Computed properties of Sc4Ag2MgCu (Amm2)

This crystal was derived from Sc2AgZn (Cmcm) by replacing Zn by Mg, then making a 1 + 1 superlattice of Mg and Cu (001) planes (on the ordered crystal's own axes).

VASP relaxed the cell in r2SCAN, with PBE PAW potentials (Mg, Sc_sv, Cu, Ag), a 500 eV cutoff, Gaussian smearing of 0.1 eV. That geometry also served for the hybrid HSE06 (VASP). A copy was also relaxed with PBEsol (GPAW).

Computing times, on virtual CPUs of a shared AMD EPYC server
Method | k-points | One run
r2SCAN (VASP) | 7×6×6 | not given
r2SCAN (GPAW) | 7×6×6 | 7.2 min on 8 CPUs
PBEsol (GPAW) | 7×6×6 | 2.1 min on 8 CPUs
rMS-RPBEl (VASP) | 7×6×6 | not given
MS2 (VASP) | 7×6×6 | not given
HSE06 (VASP) | 6×6×6 | not given
One run is the wall time to compute the 8-atom cell from scratch, at fixed geometry with those k-points, plus any analysis of its bands, orbitals and charges, which differs between methods. HSE06 (VASP) takes its exact exchange from every second k-point along each axis.

HSE06 tends to make a metal's bands too wide and its moments too large, so a GGA is often nearer to measurement. The density of states is a broadened average over interpolated bands, and can be 20% or more from the value at the Fermi level itself.

The crystal is orthorhombic (Amm2). Its primitive cell in JSON:
{"lattice_angstrom": [[0.0, 0.0, 4.7762], [5.9374, 0.0527, 0.0], [-2.0186, 5.584, 0.0]], "species": ["Sc", "Sc", "Sc", "Sc", "Cu", "Mg", "Ag", "Ag"], "fractional": [[0.75, 0.8642, 0.6151], [0.25, 0.1071, 0.3625], [0.25, 0.6375, 0.8929], [0.75, 0.3849, 0.1358], [0.75, 0.9074, 0.0926], [0.25, 0.127, 0.873], [0.75, 0.3625, 0.6375], [0.25, 0.6094, 0.3906]]}

Property | Method and value
Formation energy (eV/atom) | r2SCAN gives −0.199, PBEsol gives −0.208
Volume per atom (Å³) | r2SCAN gives 19.86, PBEsol gives 19.22
Density of states within 0.4 eV of E_F (states/eV per atom) | r2SCAN gives 0.79, HSE06 gives 0.55, PBEsol gives 0.94

It has no band gap in r2SCAN, and the states at the Fermi level are mainly Sc d. It has none in HSE06 either.

At 0 K, the machine-learned potential MACE-MPA-0 finds no imaginary vibration in a supercell of 64 atoms.